Relaxed structures: PdWS3Se

Hydrostatic pressure was applied to PdWS3Se. The atoms and the lattice relaxed at each pressure.

PdWS3Se (P3m1), at 1.5 GPa, relaxed in rev-vdW-DF2 (VASP):
{"group": "P3m1", "cell": {"a": 3.367, "c": 11.25}, "sites": [["Pd", "1b", "1/3", "2/3", 0.6346], ["S", "1a", 0, 0, 0.9889], ["S", "1b", "1/3", "2/3", 0.2527], ["S", "1c", "2/3", "1/3", 0.7555], ["Se", "1a", 0, 0, 0.4973], ["W", "1c", "2/3", "1/3", 0.121]]}

PdWS3Se (P3m1), at 3 GPa, relaxed in rev-vdW-DF2 (VASP):
{"group": "P3m1", "cell": {"a": 3.347, "c": 11.103}, "sites": [["Pd", "1b", "1/3", "2/3", 0.6349], ["S", "1a", 0, 0, 0.9866], ["S", "1b", "1/3", "2/3", 0.255], ["S", "1c", "2/3", "1/3", 0.7578], ["Se", "1a", 0, 0, 0.4948], ["W", "1c", "2/3", "1/3", 0.121]]}

PdWS3Se (P3m1), at 4.5 GPa, relaxed in rev-vdW-DF2 (VASP):
{"group": "P3m1", "cell": {"a": 3.328, "c": 10.993}, "sites": [["Pd", "1b", "1/3", "2/3", 0.6351], ["S", "1a", 0, 0, 0.9847], ["S", "1b", "1/3", "2/3", 0.2568], ["S", "1c", "2/3", "1/3", 0.7598], ["Se", "1a", 0, 0, 0.4926], ["W", "1c", "2/3", "1/3", 0.1209]]}
